Relaxed structures: K2MgZnF6

The amount of Tl in K2MgZnF6 was varied, by putting it in place of one Mg atom in cells of 70 and 40 atoms. In each cell the atoms and the lattice relaxed.

Tl substituting for Mg in K2MgZnF6 (Fm-3m), 14.3% Tl, spin-polarized, relaxed in r2SCAN:
{"group": "R-3", "cell": {"a": 15.209, "c": 14.072}, "sites": [["F", "18f", 0.0056, 0.5031, 0.2485], ["F", "18f", 0.0184, 0.4014, 0.5824], ["F", "18f", 0.0234, 0.9045, 0.5846], ["F", "18f", 0.0267, 0.8929, 0.0925], ["F", "18f", 0.0285, 0.405, 0.0813], ["F", "18f", 0.0721, 0.2157, 0.2544], ["F", "18f", 0.0723, 0.2171, 0.7464], ["K", "6c", 0, 0, 0.2545], ["K", "18f", 0.0476, 0.8107, 0.4172], ["K", "18f", 0.0479, 0.807, 0.9158], ["Mg", "18f", 0.0485, 0.8115, 0.6672], ["Tl", "3a", 0, 0, 0], ["Zn", "3b", 0, 0, 0.5], ["Zn", "18f", 0.0497, 0.8029, 0.1722]]}

Tl substituting for Mg in K2MgZnF6 (Fm-3m), 14.3% Tl, spin-polarized, relaxed in PBEsol:
{"group": "R-3", "cell": {"a": 15.238, "c": 14.098}, "sites": [["F", "18f", 0.0056, 0.5031, 0.2482], ["F", "18f", 0.0184, 0.4013, 0.5822], ["F", "18f", 0.0232, 0.9045, 0.5845], ["F", "18f", 0.0266, 0.893, 0.0922], ["F", "18f", 0.0282, 0.4047, 0.0815], ["F", "18f", 0.0722, 0.2172, 0.7464], ["F", "18f", 0.0723, 0.2157, 0.2545], ["K", "6c", 0, 0, 0.2551], ["K", "18f", 0.0475, 0.8107, 0.4172], ["K", "18f", 0.0481, 0.8067, 0.9156], ["Mg", "18f", 0.0484, 0.8114, 0.6672], ["Tl", "3a", 0, 0, 0], ["Zn", "3b", 0, 0, 0.5], ["Zn", "18f", 0.0497, 0.803, 0.1721]]}

Tl substituting for Mg in K2MgZnF6 (Fm-3m), 25% Tl, spin-polarized, relaxed in r2SCAN:
40
Lattice="0.0251 -0.0259 -8.1986 -8.1737 -0.0105 0.025 0.0105 8.2061 0.0259" pbc="T T T"
F -1.774 2.02 -8.125
K -0.045 4.129 -8.067
K -4.021 4.192 -8.073
F -6.087 6.282 -8.103
K -4.022 8.139 -8.126
K -0.072 8.102 -8.122
F -6.483 1.834 -7.975
F -4.02 2.008 -6.392
F -6.108 4.132 -6.257
F -2.019 -0.014 -6.144
Zn -6.115 2.027 -6.118
Mg -2.028 2.032 -6.13
F -2.036 4.078 -6.117
Mg -6.109 6.13 -6.105
F -4.071 6.145 -6.102
Zn -2.022 6.135 -6.117
F 0.026 6.126 -6.132
F -6.111 8.128 -5.953
F -0.036 2.057 -5.869
F -5.746 2.22 -4.261
K -4 8.142 -4.167
K -0.023 8.078 -4.162
F -2.281 2.045 -4.135
K -0.023 4.131 -4.109
K -3.972 4.169 -4.113
F -6.132 5.978 -4.107
F -2.019 6.148 -4.062
F -0.192 1.741 -2.369
F -5.769 8.002 -2.201
Tl -6.127 2.04 -2.018
Zn -2.04 2.045 -2.031
F -1.802 4.15 -2.043
F -4.026 5.899 -2.012
Zn -6.122 6.143 -2.006
Mg -2.035 6.148 -2.018
F -0.044 6.398 -2.024
F -2.268 8.147 -1.994
F -6.474 4.284 -1.81
F -3.889 2.349 -1.693
F -2.051 6.148 0.026

Tl substituting for Mg in K2MgZnF6 (Fm-3m), 25% Tl, spin-polarized, relaxed in PBEsol:
40
Lattice="0.0237 -0.0226 -8.2082 -8.1799 -0.0073 0.0237 0.0073 8.2139 0.0226" pbc="T T T"
F -2.03 6.131 -8.183
F -1.754 2.022 -8.139
K -0.052 4.131 -8.073
K -4.028 4.208 -8.075
F -6.092 6.303 -8.119
K -0.083 8.106 -8.136
K -4.028 8.151 -8.14
F -6.513 1.828 -7.987
F -4.028 2.009 -6.424
F -6.115 4.138 -6.283
F -2.019 -0.012 -6.15
Zn -6.121 2.034 -6.127
Mg -2.031 2.038 -6.139
F -2.043 4.087 -6.127
Mg -6.117 6.141 -6.116
Zn -2.027 6.144 -6.127
F 0.021 6.133 -6.144
F -4.076 6.156 -6.111
F -0.035 2.066 -5.854
F -6.119 8.144 -5.948
F -5.729 2.24 -4.266
K -0.027 8.081 -4.18
K -4.003 8.158 -4.182
F -2.308 2.053 -4.139
K -0.027 4.138 -4.115
K -3.972 4.182 -4.119
F -6.143 5.978 -4.112
F -2.025 6.158 -4.071
F -0.192 1.728 -2.399
F -5.74 8.014 -2.207
F -1.784 4.153 -2.051
Tl -6.133 2.045 -2.023
Zn -2.043 2.049 -2.035
F -4.035 5.877 -2.014
Zn -6.129 6.152 -2.011
Mg -2.039 6.156 -2.023
F -0.044 6.434 -2.032
F -2.295 8.159 -1.995
F -6.519 4.29 -1.816
F -3.894 2.369 -1.67
